Relaxed structures: Ti9Nb

In Ti9Nb at 10 GPa, every Ti atom was replaced by Zr or Hf. Each began in the structure of Ti9Nb, and the atoms and the lattice relaxed at 10 GPa within its symmetry.

Ti9Nb (P-6m2), at 10 GPa, relaxed in LDA (VASP):
{"group": "P-6m2", "cell": {"a": 2.785, "c": 22.545}, "sites": [["Nb", "1e", "2/3", "1/3", 0], ["Ti", "1d", "1/3", "2/3", 0.5], ["Ti", "2h", "1/3", "2/3", 0.1056], ["Ti", "2h", "1/3", "2/3", 0.3027], ["Ti", "2i", "2/3", "1/3", 0.2036], ["Ti", "2i", "2/3", "1/3", 0.4014]]}

Zr9Nb (P-6m2), at 10 GPa, relaxed in r2SCAN (VASP):
{"group": "P-6m2", "cell": {"a": 3.11, "c": 25.056}, "sites": [["Nb", "1e", "2/3", "1/3", 0], ["Zr", "1d", "1/3", "2/3", 0.5], ["Zr", "2h", "1/3", "2/3", 0.0962], ["Zr", "2h", "1/3", "2/3", 0.2985], ["Zr", "2i", "2/3", "1/3", 0.1971], ["Zr", "2i", "2/3", "1/3", 0.3991]]}

Zr9Nb (P-6m2), at 10 GPa, relaxed in PBEsol (Quantum ESPRESSO):
{"group": "P-6m2", "cell": {"a": 3.037, "c": 25.143}, "sites": [["Nb", "1e", "2/3", "1/3", 0], ["Zr", "1d", "1/3", "2/3", 0.5], ["Zr", "2h", "1/3", "2/3", 0.0963], ["Zr", "2h", "1/3", "2/3", 0.2982], ["Zr", "2i", "2/3", "1/3", 0.1972], ["Zr", "2i", "2/3", "1/3", 0.3991]]}

Zr9Nb (P-6m2), at 10 GPa, relaxed in LDA (VASP):
{"group": "P-6m2", "cell": {"a": 3.001, "c": 25.144}, "sites": [["Nb", "1e", "2/3", "1/3", 0], ["Zr", "1d", "1/3", "2/3", 0.5], ["Zr", "2h", "1/3", "2/3", 0.0964], ["Zr", "2h", "1/3", "2/3", 0.2981], ["Zr", "2i", "2/3", "1/3", 0.1972], ["Zr", "2i", "2/3", "1/3", 0.3991]]}

Hf9Nb (P-6m2), at 10 GPa, relaxed in r2SCAN (VASP):
{"group": "P-6m2", "cell": {"a": 3.086, "c": 24.57}, "sites": [["Hf", "1d", "1/3", "2/3", 0.5], ["Hf", "2h", "1/3", "2/3", 0.0973], ["Hf", "2h", "1/3", "2/3", 0.299], ["Hf", "2i", "2/3", "1/3", 0.198], ["Hf", "2i", "2/3", "1/3", 0.3993], ["Nb", "1e", "2/3", "1/3", 0]]}

Hf9Nb (P-6m2), at 10 GPa, relaxed in PBEsol (Quantum ESPRESSO):
{"group": "P-6m2", "cell": {"a": 3.053, "c": 24.411}, "sites": [["Hf", "1d", "1/3", "2/3", 0.5], ["Hf", "2h", "1/3", "2/3", 0.0973], ["Hf", "2h", "1/3", "2/3", 0.299], ["Hf", "2i", "2/3", "1/3", 0.1981], ["Hf", "2i", "2/3", "1/3", 0.3994], ["Nb", "1e", "2/3", "1/3", 0]]}

Hf9Nb (P-6m2), at 10 GPa, relaxed in LDA (VASP):
{"group": "P-6m2", "cell": {"a": 3.016, "c": 24.218}, "sites": [["Hf", "1d", "1/3", "2/3", 0.5], ["Hf", "2h", "1/3", "2/3", 0.0979], ["Hf", "2h", "1/3", "2/3", 0.2993], ["Hf", "2i", "2/3", "1/3", 0.1984], ["Hf", "2i", "2/3", "1/3", 0.3995], ["Nb", "1e", "2/3", "1/3", 0]]}
